Relaxed structures: Hf5NbN6

One point defect at a time was put into Hf5NbN6: Nb vacancy; H interstitial. The perfect cell has 48 atoms. Its lattice was held, and the atoms relaxed.

Hf5NbN6 (P-6m2), relaxed in r2SCAN:
{"group": "P-6m2", "cell": {"a": 3.112, "c": 16.375}, "sites": [["Hf", "1f", "2/3", "1/3", 0.5], ["Hf", "2g", 0, 0, 0.333], ["Hf", "2i", "2/3", "1/3", 0.1681], ["N", "2h", "1/3", "2/3", 0.0815], ["N", "2h", "1/3", "2/3", 0.2506], ["N", "2h", "1/3", "2/3", 0.4165], ["Nb", "1a", 0, 0, 0]]}

Hf5NbN6 (P-6m2), relaxed in PBEsol:
{"group": "P-6m2", "cell": {"a": 3.096, "c": 16.254}, "sites": [["Hf", "1d", "1/3", "2/3", 0.5], ["Hf", "2g", 0, 0, 0.3329], ["Hf", "2h", "1/3", "2/3", 0.1677], ["N", "2i", "2/3", "1/3", 0.0809], ["N", "2i", "2/3", "1/3", 0.2501], ["N", "2i", "2/3", "1/3", 0.4165], ["Nb", "1a", 0, 0, 0]]}

A neutral Nb vacancy in Hf5NbN6 (P-6m2), 48-atom cell, relaxed in r2SCAN:
{"group": "P-6m2", "cell": {"a": 6.223, "c": 16.375}, "sites": [["Hf", "1d", "1/3", "2/3", 0.5], ["Hf", "2h", "1/3", "2/3", 0.1687], ["Hf", "2i", "2/3", "1/3", 0.3315], ["Hf", "3k", 0.3344, 0.1672, 0.5], ["Hf", "6n", 0.1661, 0.3323, 0.3314], ["Hf", "6n", 0.3387, 0.1694, 0.1615], ["N", "2g", 0, 0, 0.0798], ["N", "2g", 0, 0, 0.2476], ["N", "2g", 0, 0, 0.4159], ["N", "6n", 0.0011, 0.5005, 0.4161], ["N", "6n", 0.0172, 0.5086, 0.083], ["N", "6n", 0.5016, 0.0033, 0.2489], ["Nb", "3j", 0.1738, 0.3476, 0]]}

A neutral Nb vacancy in Hf5NbN6 (P-6m2), 48-atom cell, relaxed in PBEsol:
{"group": "P-6m2", "cell": {"a": 6.191, "c": 16.254}, "sites": [["Hf", "1d", "1/3", "2/3", 0.5], ["Hf", "2h", "1/3", "2/3", 0.1683], ["Hf", "2i", "2/3", "1/3", 0.3313], ["Hf", "3k", 0.3338, 0.1669, 0.5], ["Hf", "6n", 0.1663, 0.3325, 0.3313], ["Hf", "6n", 0.3377, 0.1689, 0.1613], ["N", "2g", 0, 0, 0.0791], ["N", "2g", 0, 0, 0.2473], ["N", "2g", 0, 0, 0.4158], ["N", "6n", 0.0007, 0.5004, 0.4161], ["N", "6n", 0.0158, 0.5079, 0.0824], ["N", "6n", 0.5018, 0.0036, 0.2487], ["Nb", "3j", 0.173, 0.346, 0]]}

A neutral H interstitial in Hf5NbN6 (P-6m2), 48-atom cell, relaxed in r2SCAN:
{"group": "P3m1", "cell": {"a": 6.223, "c": 16.375}, "sites": [["H", "1c", "2/3", "1/3", 0.1668], ["Hf", "1b", "1/3", "2/3", 0.1671], ["Hf", "1b", "1/3", "2/3", 0.4992], ["Hf", "1b", "1/3", "2/3", 0.8299], ["Hf", "1c", "2/3", "1/3", 0.3358], ["Hf", "1c", "2/3", "1/3", 0.6672], ["Hf", "3d", 0.1667, 0.3333, 0.6663], ["Hf", "3d", 0.1667, 0.3335, 0.3336], ["Hf", "3d", 0.3303, 0.1652, 0.1668], ["Hf", "3d", 0.3328, 0.1664, 0.8303], ["Hf", "3d", 0.3333, 0.1667, 0.4991], ["N", "1a", 0, 0, 0.0802], ["N", "1a", 0, 0, 0.2511], ["N", "1a", 0, 0, 0.4167], ["N", "1a", 0, 0, 0.5831], ["N", "1a", 0, 0, 0.7486], ["N", "1a", 0, 0, 0.9167], ["N", "3d", 0.0001, 0.5001, 0.7484], ["N", "3d", 0.0003, 0.5001, 0.9161], ["N", "3d", 0.0017, 0.5008, 0.4167], ["N", "3d", 0.0018, 0.5009, 0.2513], ["N", "3d", 0.003, 0.5015, 0.0788], ["N", "3d", 0.5004, 0.0008, 0.5828], ["Nb", "1c", "2/3", "1/3", 0.9971], ["Nb", "3d", 0.1674, 0.3347, 0.9978]]}

A neutral H interstitial in Hf5NbN6 (P-6m2), 48-atom cell, relaxed in PBEsol:
{"group": "P3m1", "cell": {"a": 6.191, "c": 16.254}, "sites": [["H", "1c", "2/3", "1/3", 0.1665], ["Hf", "1b", "1/3", "2/3", 0.1667], ["Hf", "1b", "1/3", "2/3", 0.4993], ["Hf", "1b", "1/3", "2/3", 0.8304], ["Hf", "1c", "2/3", "1/3", 0.3354], ["Hf", "1c", "2/3", "1/3", 0.6672], ["Hf", "3d", 0.1666, 0.3333, 0.6663], ["Hf", "3d", 0.1668, 0.3335, 0.3335], ["Hf", "3d", 0.3301, 0.165, 0.1664], ["Hf", "3d", 0.333, 0.1665, 0.8308], ["Hf", "3d", 0.3334, 0.1667, 0.4992], ["N", "1a", 0, 0, 0.0795], ["N", "1a", 0, 0, 0.2505], ["N", "1a", 0, 0, 0.4166], ["N", "1a", 0, 0, 0.5831], ["N", "1a", 0, 0, 0.749], ["N", "1a", 0, 0, 0.9175], ["N", "3d", 0.0002, 0.5001, 0.7488], ["N", "3d", 0.0004, 0.5002, 0.9169], ["N", "3d", 0.0015, 0.5007, 0.4166], ["N", "3d", 0.0019, 0.5009, 0.2506], ["N", "3d", 0.0025, 0.5013, 0.0785], ["N", "3d", 0.5003, 0.0006, 0.5829], ["Nb", "1c", "2/3", "1/3", 0.9972], ["Nb", "3d", 0.1672, 0.3345, 0.9979]]}
